Relaxed structures: Rh3NiGa2

Films of Rh3NiGa2 with (110) faces were cut to different thicknesses. Each has the bulk's composition, and bare surfaces. The in-plane lattice was held at the bulk's, and all atoms relaxed.

Rh3NiGa2 (P4/mmm), spin-polarized, relaxed in r2SCAN+rVV10:
{"group": "P4/mmm", "cell": {"a": 2.98, "c": 8.81}, "sites": [["Ga", "2g", 0, 0, 0.3263], ["Ni", "1a", 0, 0, 0], ["Rh", "1d", 0.5, 0.5, 0.5], ["Rh", "2h", 0.5, 0.5, 0.1642]]}

The (110) surface of Rh3NiGa2 (P4/mmm), 4.2 Å film, spin-polarized, relaxed in r2SCAN:
12
Lattice="8.8381 0 0 0 4.2279 0 0 0 15.1107" pbc="T T F"
Ga 2.908 2.114 6.381
Ga 5.93 2.114 6.381
Ni 0 2.114 6.488
Rh 1.456 0 6.635
Rh 4.419 0 6.572
Rh 7.382 0 6.635
Rh 1.456 2.114 8.476
Rh 4.419 2.114 8.539
Rh 7.382 2.114 8.476
Ni 0 0 8.623
Ga 2.908 0 8.73
Ga 5.93 0 8.73

The (110) surface of Rh3NiGa2 (P4/mmm), 4.2 Å film, spin-polarized, relaxed in PBEsol:
12
Lattice="8.7455 0 0 0 4.2232 0 0 0 15.1107" pbc="T T F"
Ga 2.865 2.112 6.332
Ga 5.881 2.112 6.332
Ni 0 2.112 6.434
Rh 4.373 0 6.593
Rh 1.441 0 6.683
Rh 7.304 0 6.683
Rh 1.441 2.112 8.427
Rh 7.304 2.112 8.427
Rh 4.373 2.112 8.518
Ni 0 0 8.677
Ga 2.865 0 8.779
Ga 5.881 0 8.779

The (110) surface of Rh3NiGa2 (P4/mmm), 6.3 Å film, spin-polarized, relaxed in r2SCAN:
18
Lattice="8.8381 0 0 0 4.2279 0 0 0 17.2215" pbc="T T F"
Ga 2.867 2.114 6.374
Ga 5.971 2.114 6.374
Ni 0 2.114 6.535
Rh 1.466 0 6.617
Rh 4.419 0 6.57
Rh 7.372 0 6.617
Ni 0 0 8.611
Ga 2.936 0 8.611
Ga 5.902 0 8.611
Rh 1.446 2.114 8.611
Rh 4.419 2.114 8.611
Rh 7.392 2.114 8.611
Rh 1.466 0 10.604
Rh 7.372 0 10.604
Rh 4.419 0 10.652
Ni 0 2.114 10.686
Ga 2.867 2.114 10.847
Ga 5.971 2.114 10.847

The (110) surface of Rh3NiGa2 (P4/mmm), 6.3 Å film, spin-polarized, relaxed in PBEsol:
18
Lattice="8.7455 0 0 0 4.2232 0 0 0 17.2215" pbc="T T F"
Ga 2.827 2.112 6.361
Ga 5.918 2.112 6.361
Ni 0 2.112 6.523
Rh 1.431 0 6.623
Rh 4.373 0 6.574
Rh 7.314 0 6.623
Ni 0 0 8.611
Ga 2.901 0 8.611
Ga 5.844 0 8.611
Rh 1.417 2.112 8.611
Rh 4.373 2.112 8.611
Rh 7.328 2.112 8.611
Rh 1.431 0 10.598
Rh 4.373 0 10.647
Rh 7.314 0 10.598
Ni 0 2.112 10.698
Ga 2.827 2.112 10.86
Ga 5.918 2.112 10.86

The (110) surface of Rh3NiGa2 (P4/mmm), 8.4 Å film, spin-polarized, relaxed in r2SCAN:
24
Lattice="8.8381 0 0 0 4.2279 0 0 0 19.3322" pbc="T T F"
Ga 2.866 2.114 6.347
Ga 5.972 2.114 6.347
Ni 0 2.114 6.513
Rh 1.442 0 6.638
Rh 4.419 0 6.581
Rh 7.396 0 6.638
Ga 2.918 0 8.624
Ga 5.92 0 8.624
Rh 1.463 2.114 8.582
Rh 4.419 2.114 8.618
Rh 7.375 2.114 8.582
Ni 0 0 8.678
Rh 1.463 0 10.75
Rh 4.419 0 10.714
Rh 7.375 0 10.75
Ni 0 2.114 10.654
Ga 2.918 2.114 10.708
Ga 5.92 2.114 10.708
Rh 1.442 2.114 12.694
Rh 7.396 2.114 12.694
Ni 0 0 12.819
Rh 4.419 2.114 12.752
Ga 2.866 0 12.985
Ga 5.972 0 12.985

The (110) surface of Rh3NiGa2 (P4/mmm), 8.4 Å film, spin-polarized, relaxed in PBEsol:
24
Lattice="8.7455 0 0 0 4.2232 0 0 0 19.3322" pbc="T T F"
Ga 2.826 2.112 6.321
Ga 5.92 2.112 6.321
Ni 0 2.112 6.475
Rh 4.373 0 6.594
Rh 1.414 0 6.673
Rh 7.331 0 6.673
Rh 1.437 2.112 8.536
Rh 7.308 2.112 8.536
Rh 4.373 2.112 8.604
Ni 0 0 8.729
Ga 2.876 0 8.653
Ga 5.869 0 8.653
Ni 0 2.112 10.603
Rh 4.373 0 10.728
Ga 2.876 2.112 10.679
Ga 5.869 2.112 10.679
Rh 1.437 0 10.796
Rh 7.308 0 10.796
Rh 1.414 2.112 12.66
Rh 4.373 2.112 12.738
Rh 7.331 2.112 12.66
Ni 0 0 12.857
Ga 2.826 0 13.011
Ga 5.92 0 13.011

The (110) surface of Rh3NiGa2 (P4/mmm), 8.4 Å film, spin-polarized, relaxed in r2SCAN+rVV10:
24
Lattice="8.8104 0 0 0 4.2136 0 0 0 19.3322" pbc="T T F"
Ga 2.858 2.107 6.349
Ga 5.953 2.107 6.349
Ni 0 2.107 6.517
Rh 1.436 0 6.642
Rh 4.405 0 6.586
Rh 7.374 0 6.642
Ga 2.909 0 8.627
Ga 5.901 0 8.627
Rh 1.457 2.107 8.584
Rh 4.405 2.107 8.62
Rh 7.353 2.107 8.584
Ni 0 0 8.682
Rh 1.457 0 10.748
Rh 4.405 0 10.713
Rh 7.353 0 10.748
Ni 0 2.107 10.65
Ga 2.909 2.107 10.705
Ga 5.901 2.107 10.705
Rh 1.436 2.107 12.69
Rh 4.405 2.107 12.746
Rh 7.374 2.107 12.69
Ni 0 0 12.815
Ga 2.858 0 12.983
Ga 5.953 0 12.983
